Relaxed structures from a DFT study of interstitial P in TiO2 (I41/amd)

They can include metastable forms and reference structures, such as a clean host or a free molecule. Learned potentials proposed many of the starting structures, and made any amorphous part.

A periodic cell (O48PTi24, charge +3), relaxed in HSE06:
73
Lattice="0 0 9.58 -7.5551 7.5551 0 -9.4438 -1.8888 4.79" pbc="T T T"
Ti -3.742 2.906 1.175
Ti -7.495 6.776 1.167
O -5.64 2.896 1.561
O -9.448 6.361 1.596
O -7.576 2.821 3.075
O -3.792 2.821 3.142
O -7.58 6.69 3.142
O -11.299 6.645 3.179
Ti -9.418 3.051 3.535
Ti -5.658 -0.935 3.608
Ti -5.672 2.84 3.57
Ti -9.446 6.688 3.708
O -5.668 0.949 3.993
O -9.419 0.962 3.984
O -1.851 0.969 4.01
O -13.187 4.731 4.01
O -5.701 4.713 3.998
O -9.209 4.839 4.233
O -5.692 2.837 5.547
O -13.179 2.854 5.545
O -9.512 2.88 5.529
O -9.506 -0.907 5.59
O -5.689 -0.941 5.563
O -9.526 6.664 5.642
Ti -9.439 1.049 5.922
Ti -5.667 0.955 5.972
Ti -13.254 4.745 5.981
Ti -5.678 4.687 5.973
Ti -1.894 0.914 6.066
Ti -9.462 4.725 6.064
O -11.325 0.968 6.392
O -7.569 0.961 6.38
O -3.793 0.988 6.423
O -15.136 4.645 6.357
O -11.349 4.751 6.433
O -7.554 4.729 6.461
O -5.676 0.913 7.945
O -9.451 1.024 7.95
O -13.268 4.739 7.947
O -1.891 0.893 7.985
O -9.455 4.7 8.016
O -5.63 4.718 7.967
Ti -11.33 0.934 8.317
Ti -7.579 0.892 8.314
Ti -11.372 4.725 8.304
Ti -7.522 4.72 8.319
Ti -3.813 0.968 8.355
Ti -15.161 4.704 8.371
O -7.582 -0.956 8.78
O -7.44 2.837 8.809
O -3.75 2.832 8.784
O -11.466 2.851 8.806
O -11.406 6.571 8.86
O -7.483 6.569 8.856
O -15.167 4.696 10.336
O -11.365 0.898 10.359
O -7.5 0.86 10.353
O -3.755 0.963 10.389
O -10.894 4.67 10.439
O -8 4.671 10.449
Ti -11.464 2.636 10.714
Ti -7.413 2.608 10.701
Ti -7.575 -1.041 10.78
Ti -11.419 6.762 10.777
O -9.441 2.822 10.873
O -5.645 -1.048 11.176
O -9.438 -0.923 11.209
O -13.246 2.885 11.152
P -9.448 4.55 11.158
O -7.535 -0.963 12.741
O -11.297 2.872 12.666
Ti -9.421 -0.858 13.155
Ti -13.191 2.87 13.164

A periodic cell (O48PTi24, charge +4, net moment 1 μB), relaxed in HSE06:
73
Lattice="0 0 9.58 -7.5551 7.5551 0 -9.4438 -1.8888 4.79" pbc="T T T"
Ti -3.739 2.909 1.186
Ti -7.441 6.774 1.182
O -9.451 6.378 1.533
O -5.652 2.903 1.579
O -7.596 2.797 3.112
O -11.305 6.676 3.141
O -7.588 6.664 3.134
O -3.793 2.829 3.158
Ti -5.663 -0.934 3.608
Ti -5.672 2.831 3.594
Ti -9.435 2.81 3.678
Ti -9.456 6.682 3.702
O -9.432 0.936 4.015
O -5.673 0.949 3.998
O -1.882 0.967 4.009
O -13.174 4.729 3.998
O -5.696 4.715 3.998
O -9.425 4.743 4.104
O -13.186 2.856 5.544
O -9.493 -0.92 5.593
O -5.683 -0.942 5.557
O -9.452 2.834 5.572
O -5.675 2.837 5.558
O -9.461 6.633 5.594
Ti -5.665 0.949 5.977
Ti -1.899 0.926 6.043
Ti -9.43 0.974 6.014
Ti -13.228 4.747 5.961
Ti -9.445 4.726 6.006
Ti -5.665 4.696 5.956
O -7.56 0.937 6.401
O -11.329 0.973 6.411
O -3.781 0.969 6.407
O -15.117 4.651 6.359
O -11.338 4.745 6.409
O -7.553 4.727 6.414
O -13.249 4.739 7.942
O -5.666 0.934 7.953
O -1.887 0.89 7.971
O -9.446 0.999 7.968
O -9.445 4.707 7.971
O -5.64 4.712 7.952
Ti -7.552 0.909 8.341
Ti -11.349 0.952 8.338
Ti -3.797 0.974 8.35
Ti -11.364 4.739 8.277
Ti -7.524 4.711 8.282
Ti -15.138 4.708 8.384
O -7.572 -0.949 8.785
O -3.754 2.836 8.788
O -11.437 2.862 8.825
O -7.461 2.855 8.83
O -11.407 6.581 8.844
O -7.475 6.579 8.84
O -15.162 4.704 10.332
O -11.316 0.918 10.377
O -7.55 0.894 10.37
O -3.769 0.984 10.378
O -10.925 4.712 10.437
O -7.967 4.715 10.434
Ti -7.407 2.64 10.738
Ti -11.468 2.662 10.74
Ti -7.593 -1.024 10.769
Ti -3.918 -0.764 10.764
O -9.442 2.992 11.002
P -9.446 4.68 11.045
O -5.675 -1.017 11.163
O -9.447 -0.943 11.207
O -13.23 2.906 11.156
O -7.542 -0.96 12.741
O -11.284 2.805 12.692
Ti -9.425 -0.941 13.14
Ti -13.202 2.857 13.176

A periodic cell (O48PTi24, charge +5), relaxed in DD-RSH-CAM:
73
Lattice="0 0 9.58 -7.5551 7.5551 0 -9.4438 -1.8888 4.79" pbc="T T T"
Ti -3.713 2.864 1.189
Ti -7.382 6.731 1.161
O -9.44 6.171 1.397
O -5.631 2.87 1.592
O -7.606 2.731 3.085
O -11.283 6.697 3.085
O -7.604 6.685 3.077
O -3.791 2.835 3.154
Ti -5.696 -0.929 3.598
Ti -9.42 2.723 3.634
Ti -5.643 2.807 3.595
Ti -9.475 6.707 3.636
O -9.449 0.898 3.992
O -5.664 0.939 4.011
O -1.882 0.981 3.992
O -13.132 4.722 4.015
O -9.438 4.717 3.975
O -5.747 4.713 4.014
O -5.625 -0.959 5.548
O -13.138 2.849 5.534
O -9.433 2.81 5.49
O -5.721 2.84 5.546
O -9.469 6.624 5.492
O -9.515 -0.947 5.577
Ti -9.441 4.716 5.769
Ti -13.198 4.74 5.935
Ti -5.69 4.696 5.935
Ti -9.419 0.925 5.999
Ti -5.667 0.942 5.984
Ti -1.914 0.953 5.999
O -7.56 0.906 6.399
O -11.319 0.971 6.417
O -3.775 0.986 6.399
O -15.066 4.68 6.355
O -11.183 4.726 6.54
O -7.708 4.713 6.543
O -5.668 0.935 7.927
O -1.898 0.861 7.938
O -9.437 1.008 7.937
O -13.282 4.72 7.943
O -5.608 4.718 7.943
Ti -7.545 0.924 8.348
Ti -11.326 0.975 8.341
Ti -3.791 0.957 8.346
Ti -15.188 4.728 8.401
Ti -11.519 4.744 8.355
Ti -7.369 4.689 8.36
O -7.573 -0.954 8.805
O -11.456 2.848 8.824
O -7.427 2.83 8.826
O -3.757 2.834 8.801
O -9.446 4.717 8.77
O -11.459 6.605 8.828
O -7.435 6.589 8.826
O -15.206 4.695 10.326
P -9.445 4.717 10.327
O -11.267 0.938 10.364
O -7.613 0.914 10.358
O -3.726 0.964 10.359
O -11.13 4.722 10.419
O -7.756 4.711 10.418
Ti -11.508 2.703 10.739
Ti -7.621 -0.988 10.769
Ti -7.375 2.678 10.757
Ti -11.515 6.758 10.757
O -9.446 3.263 10.979
O -13.268 2.867 11.142
O -9.46 -0.97 11.208
O -5.704 -0.986 11.171
O -7.543 -0.964 12.736
O -11.286 2.746 12.656
Ti -9.453 -0.987 13.131
Ti -13.144 2.817 13.191

A periodic cell (O48PTi24, charge +4, net moment 1 μB), relaxed in DD-RSH-CAM:
73
Lattice="0 0 9.58 -7.5551 7.5551 0 -9.4438 -1.8888 4.79" pbc="T T T"
Ti -3.744 2.905 1.187
Ti -7.439 6.776 1.18
O -9.448 6.384 1.526
O -5.657 2.89 1.591
O -7.6 2.791 3.109
O -3.795 2.839 3.149
O -11.304 6.67 3.128
O -7.591 6.659 3.123
Ti -5.664 -0.934 3.606
Ti -5.673 2.829 3.596
Ti -9.437 2.804 3.687
Ti -9.458 6.673 3.697
O -9.436 0.933 4.028
O -5.671 0.948 4.011
O -1.887 0.965 4.019
O -13.175 4.727 4.006
O -5.703 4.717 4.007
O -9.433 4.736 4.115
O -5.676 -0.943 5.545
O -5.674 2.835 5.545
O -13.198 2.851 5.534
O -9.487 -0.921 5.586
O -9.449 2.827 5.57
O -9.457 6.633 5.582
Ti -5.665 0.948 5.977
Ti -1.9 0.925 6.039
Ti -9.431 0.969 6.018
Ti -13.227 4.746 5.96
Ti -9.444 4.726 6
Ti -5.664 4.695 5.957
O -7.559 0.939 6.416
O -11.333 0.971 6.424
O -3.78 0.963 6.419
O -15.115 4.669 6.37
O -11.335 4.741 6.414
O -7.553 4.725 6.418
O -5.668 0.939 7.943
O -13.252 4.73 7.929
O -5.637 4.718 7.937
O -1.887 0.896 7.96
O -9.448 0.992 7.958
O -9.446 4.716 7.959
Ti -7.55 0.912 8.345
Ti -11.351 0.951 8.343
Ti -3.798 0.977 8.349
Ti -11.366 4.739 8.273
Ti -7.523 4.714 8.276
Ti -15.136 4.711 8.385
O -7.572 -0.947 8.799
O -3.755 2.837 8.799
O -11.426 2.866 8.838
O -7.467 2.862 8.841
O -11.409 6.58 8.849
O -7.476 6.579 8.846
O -15.146 4.705 10.324
O -11.311 0.917 10.37
O -7.56 0.896 10.361
O -3.767 0.983 10.366
O -10.909 4.715 10.421
O -7.983 4.72 10.418
Ti -7.414 2.64 10.743
Ti -11.458 2.661 10.746
Ti -7.588 -1.02 10.772
Ti -3.914 -0.761 10.76
O -9.44 3.016 11.027
P -9.446 4.696 11.037
O -9.444 -0.952 11.219
O -5.671 -1.003 11.172
O -13.225 2.889 11.163
O -7.543 -0.96 12.732
O -11.285 2.8 12.688
Ti -9.424 -0.942 13.144
Ti -13.203 2.854 13.173

A periodic cell (O48PTi24, charge +3), relaxed in DD-RSH-CAM:
73
Lattice="0 0 9.58 -7.5551 7.5551 0 -9.4438 -1.8888 4.79" pbc="T T T"
Ti -3.745 2.904 1.176
Ti -7.497 6.778 1.175
O -5.644 2.871 1.572
O -9.448 6.352 1.613
O -7.58 2.832 3.067
O -3.791 2.832 3.133
O -7.581 6.679 3.14
O -11.299 6.659 3.167
Ti -9.421 3.049 3.54
Ti -5.656 -0.934 3.607
Ti -5.67 2.841 3.572
Ti -9.445 6.696 3.71
O -9.42 0.946 4.001
O -5.673 0.951 4.005
O -1.863 0.974 4.015
O -13.181 4.729 4.013
O -5.706 4.713 4.006
O -9.29 4.842 4.228
O -5.687 2.838 5.537
O -13.2 2.853 5.532
O -9.486 2.88 5.527
O -9.508 -0.911 5.583
O -5.684 -0.942 5.551
O -9.499 6.672 5.633
Ti -9.44 1.047 5.926
Ti -5.668 0.955 5.972
Ti -13.255 4.745 5.975
Ti -5.673 4.691 5.969
Ti -1.893 0.921 6.063
Ti -9.458 4.723 6.059
O -11.329 0.982 6.4
O -7.566 0.957 6.392
O -3.791 0.98 6.434
O -15.138 4.663 6.371
O -11.348 4.747 6.439
O -7.555 4.73 6.462
O -5.675 0.915 7.937
O -9.449 1.016 7.938
O -13.263 4.731 7.931
O -5.633 4.723 7.949
O -1.89 0.9 7.974
O -9.453 4.705 8.005
Ti -11.328 0.937 8.318
Ti -7.575 0.889 8.315
Ti -11.365 4.724 8.301
Ti -7.528 4.718 8.314
Ti -3.809 0.969 8.355
Ti -15.153 4.707 8.373
O -7.579 -0.96 8.788
O -7.44 2.84 8.82
O -3.757 2.83 8.794
O -11.458 2.856 8.818
O -11.408 6.563 8.873
O -7.484 6.557 8.873
O -11.355 0.902 10.348
O -7.515 0.863 10.341
O -15.147 4.7 10.328
O -3.742 0.964 10.375
O -10.88 4.668 10.436
O -8.011 4.667 10.442
Ti -11.46 2.635 10.719
Ti -7.419 2.606 10.704
Ti -7.576 -1.035 10.78
Ti -11.417 6.767 10.781
O -9.443 2.826 10.886
P -9.445 4.546 11.148
O -5.644 -1.029 11.186
O -9.435 -0.93 11.222
O -13.243 2.871 11.16
O -7.533 -0.966 12.732
O -11.297 2.865 12.656
Ti -9.42 -0.864 13.157
Ti -13.198 2.869 13.161

A periodic cell (O48PTi24, charge +1), relaxed in DD-RSH-CAM:
73
Lattice="0 0 9.58 -7.5551 7.5551 0 -9.4438 -1.8888 4.79" pbc="T T T"
Ti -3.763 2.821 1.189
Ti -7.569 6.663 1.192
O -5.65 2.811 1.629
O -9.448 6.567 1.63
O -7.543 2.882 3.142
O -3.751 2.721 3.155
O -11.324 6.674 3.163
O -7.545 6.11 3.26
Ti -5.606 -0.974 3.553
Ti -5.627 2.742 3.569
Ti -9.424 2.756 3.573
Ti -9.402 6.376 3.565
O -1.28 0.951 3.683
O -5.69 0.92 4.006
O -9.362 0.955 3.958
O -5.487 4.631 4.012
O -13.187 4.721 3.987
O -9.603 4.657 3.999
O -9.755 -0.943 5.295
O -9.489 6.685 5.444
O -5.696 -0.959 5.525
O -13.24 2.836 5.538
O -9.414 2.873 5.539
O -5.704 2.815 5.57
Ti -9.46 0.891 5.993
Ti -5.701 0.905 5.981
Ti -1.898 0.946 6.02
Ti -13.244 4.731 5.971
Ti -9.464 4.658 6
Ti -5.655 4.666 6.002
O -7.566 0.921 6.406
O -3.812 0.945 6.384
O -11.341 1.032 6.404
O -15.119 4.704 6.388
O -11.349 4.746 6.42
O -7.554 4.783 6.38
P -9.408 -0.944 7.558
O -5.68 0.891 7.949
O -1.9 0.951 7.853
O -9.448 4.708 7.937
O -5.646 4.738 7.913
O -13.249 4.815 7.936
O -9.449 1.446 8.05
Ti -3.833 0.973 8.348
Ti -11.314 1.189 8.345
Ti -15.114 4.48 8.349
Ti -7.583 1.178 8.361
Ti -11.364 4.812 8.362
Ti -7.555 4.803 8.356
O -8.132 -0.959 8.535
O -7.483 6.6 8.744
O -3.791 2.825 8.786
O -11.496 2.925 8.805
O -7.389 2.898 8.785
O -11.315 6.634 8.8
O -11.38 0.89 10.231
O -7.51 0.874 10.234
O -15.064 4.764 10.236
O -3.748 0.955 10.325
O -7.594 4.682 10.325
O -11.314 4.735 10.36
Ti -7.565 -0.95 10.803
Ti -11.343 2.879 10.792
Ti -7.544 2.907 10.792
Ti -11.309 6.643 10.78
O -9.447 -0.943 11.118
O -5.645 -0.949 11.175
O -13.216 2.832 11.19
O -9.442 2.774 11.167
O -7.551 -0.96 12.66
O -11.335 2.774 12.71
Ti -9.437 -0.939 13.09
Ti -13.216 2.83 13.165

A periodic cell (O48PTi24, charge -1), relaxed in DD-RSH-CAM:
73
Lattice="0 0 9.58 -7.5551 7.5551 0 -9.4438 -1.8888 4.79" pbc="T T T"
Ti -3.762 2.813 1.141
Ti -7.564 6.612 1.143
O -5.693 2.816 1.584
O -9.438 6.622 1.613
O -7.567 2.803 3.135
O -3.838 2.828 3.108
O -11.359 6.476 3.112
O -7.553 6.848 3.173
Ti -5.681 -0.979 3.549
Ti -9.453 2.798 3.562
Ti -5.696 2.814 3.55
Ti -9.508 6.589 3.584
O -9.444 0.92 3.931
O -5.666 0.909 3.972
O -13.243 4.698 3.979
O -9.409 4.72 3.971
O -5.703 4.707 3.98
O -2.289 0.827 4.059
O -9.439 -1.014 5.386
O -5.669 -0.978 5.527
O -13.257 2.817 5.506
O -9.463 2.838 5.472
O -5.635 2.809 5.504
O -9.394 6.558 5.56
Ti -9.442 0.897 5.95
Ti -5.678 0.921 5.932
Ti -1.927 0.894 5.924
Ti -13.232 4.694 5.944
Ti -9.439 4.667 5.94
Ti -5.663 4.696 5.953
O -11.39 0.968 6.345
O -7.508 0.973 6.345
O -3.774 0.913 6.394
O -15.125 4.706 6.394
O -11.324 4.711 6.369
O -7.549 4.656 6.397
O -5.618 0.929 7.905
O -1.887 0.905 7.906
O -9.449 1.538 7.892
O -13.202 4.626 7.878
O -9.444 4.652 7.927
O -5.654 4.712 7.909
P -9.438 -0.165 8.041
Ti -3.759 0.914 8.342
Ti -11.32 4.701 8.335
Ti -7.548 4.707 8.338
Ti -11.435 0.986 8.367
Ti -7.453 0.984 8.368
Ti -15.05 4.708 8.367
O -7.549 6.559 8.749
O -3.76 2.813 8.761
O -11.455 2.867 8.816
O -7.41 2.87 8.821
O -11.329 6.583 8.767
O -7.161 -1.06 8.854
O -11.328 0.935 10.301
O -7.578 0.93 10.299
O -3.789 0.918 10.311
O -15.146 4.669 10.346
O -11.318 4.723 10.324
O -7.589 4.731 10.351
Ti -7.537 -0.974 10.722
Ti -11.326 2.828 10.748
Ti -7.546 2.848 10.745
Ti -11.331 6.581 10.743
O -9.441 -0.973 11.106
O -5.657 -0.944 11.184
O -13.222 2.817 11.167
O -9.455 2.825 11.151
O -7.552 -0.987 12.692
O -11.339 2.83 12.713
Ti -9.446 -0.959 13.081
Ti -13.228 2.81 13.13

A periodic cell (O48PTi24, charge +4, net moment 1 μB), relaxed in DD-RSH-CAM:
73
Lattice="0 0 9.58 -7.5551 7.5551 0 -9.4438 -1.8888 4.79" pbc="T T T"
Ti -3.711 2.869 1.161
Ti -7.398 6.73 1.194
O -9.451 6.159 1.402
O -5.634 2.861 1.581
O -7.617 2.744 3.081
O -3.788 2.861 3.145
O -11.29 6.708 3.076
O -7.648 6.7 3.107
Ti -5.69 -0.936 3.606
Ti -9.42 2.728 3.639
Ti -5.634 2.817 3.585
Ti -9.488 6.702 3.652
O -9.452 0.898 3.988
O -5.665 0.983 3.97
O -1.907 0.984 3.997
O -13.125 4.727 3.961
O -9.462 4.715 3.986
O -5.767 4.731 4.011
O -5.637 -0.879 5.497
O -13.132 2.784 5.492
O -9.418 2.809 5.489
O -5.712 2.857 5.535
O -9.461 6.622 5.502
O -9.502 -0.939 5.576
Ti -9.427 4.712 5.792
Ti -5.683 4.699 5.928
Ti -9.421 0.921 6
Ti -5.671 0.936 5.956
Ti -1.917 0.951 6.004
Ti -13.181 4.746 5.956
O -7.563 0.925 6.397
O -11.314 0.954 6.416
O -3.77 0.991 6.39
O -15.128 4.67 6.411
O -11.101 4.71 6.594
O -7.696 4.713 6.561
O -1.892 0.847 7.936
O -5.671 0.92 7.918
O -9.436 1.002 7.937
O -5.603 4.715 7.943
O -13.28 4.708 7.997
Ti -7.539 0.924 8.34
Ti -11.331 0.97 8.337
Ti -3.792 0.951 8.333
Ti -15.191 4.73 8.388
Ti -11.513 4.736 8.372
Ti -7.357 4.699 8.377
O -7.583 -0.949 8.801
O -11.439 2.834 8.827
O -7.42 2.832 8.829
O -3.756 2.801 8.767
O -9.435 4.713 8.786
O -11.453 6.597 8.825
O -7.428 6.587 8.838
O -3.73 0.954 10.348
O -15.209 4.702 10.336
P -9.445 4.711 10.334
O -11.266 0.931 10.371
O -7.614 0.919 10.357
O -11.133 4.713 10.427
O -7.758 4.71 10.435
Ti -11.509 2.694 10.738
Ti -11.523 6.757 10.747
Ti -7.626 -0.989 10.767
Ti -7.377 2.675 10.759
O -9.449 3.26 10.977
O -13.265 2.862 11.122
O -9.461 -0.966 11.209
O -5.71 -0.974 11.151
O -7.547 -0.957 12.731
O -11.28 2.737 12.652
Ti -9.444 -0.989 13.136
Ti -13.141 2.832 13.203

A periodic cell (O48PTi24, charge +4, net moment 1 μB), relaxed in DD-RSH-CAM:
73
Lattice="0 0 9.58 -7.5551 7.5551 0 -9.4438 -1.8888 4.79" pbc="T T T"
Ti -3.714 2.877 1.182
Ti -7.367 6.73 1.158
O -9.456 6.191 1.422
O -5.632 2.867 1.586
O -7.603 2.723 3.094
O -3.79 2.834 3.149
O -11.293 6.711 3.091
O -7.596 6.693 3.082
Ti -5.704 -0.919 3.605
Ti -9.429 2.717 3.626
Ti -5.649 2.839 3.598
Ti -9.473 6.717 3.619
O -9.434 4.72 3.946
O -9.445 0.896 4
O -5.669 0.937 4.017
O -1.883 0.985 3.98
O -13.119 4.726 4.017
O -5.735 4.712 3.972
O -9.448 2.814 5.483
O -5.706 2.838 5.539
O -13.15 2.852 5.531
O -9.485 6.63 5.475
O -5.625 -0.96 5.553
O -9.514 -0.936 5.594
Ti -9.398 4.719 5.745
Ti -13.175 4.735 5.934
Ti -9.42 0.928 5.998
Ti -5.672 0.948 5.98
Ti -1.916 0.952 5.994
Ti -5.737 4.695 5.991
O -15.055 4.687 6.346
O -7.561 0.918 6.4
O -11.321 0.981 6.412
O -3.778 0.983 6.399
O -7.671 4.724 6.388
O -11.166 4.728 6.56
O -5.668 0.929 7.929
O -1.906 0.871 7.933
O -9.441 0.997 7.938
O -13.273 4.72 7.943
O -5.559 4.718 7.874
Ti -11.33 0.983 8.341
Ti -3.798 0.959 8.348
Ti -7.552 0.917 8.361
Ti -15.179 4.697 8.403
Ti -11.505 4.737 8.364
Ti -7.473 4.68 8.372
O -7.571 -0.958 8.815
O -11.435 2.849 8.822
O -7.453 2.781 8.846
O -3.765 2.829 8.802
O -9.469 4.725 8.82
O -11.457 6.603 8.84
O -7.462 6.628 8.839
O -15.181 4.689 10.318
O -11.265 0.924 10.355
O -7.616 0.9 10.383
O -3.731 0.97 10.362
P -9.448 4.723 10.376
O -11.134 4.723 10.466
O -7.775 4.718 10.484
Ti -7.625 -0.999 10.765
Ti -3.964 -0.793 10.763
Ti -11.502 2.701 10.755
Ti -7.377 2.674 10.757
O -9.451 3.256 11.001
O -13.233 2.875 11.109
O -9.464 -0.988 11.208
O -5.708 -0.983 11.176
O -7.547 -0.969 12.743
O -11.283 2.728 12.66
Ti -9.46 -0.995 13.139
Ti -13.193 2.825 13.163
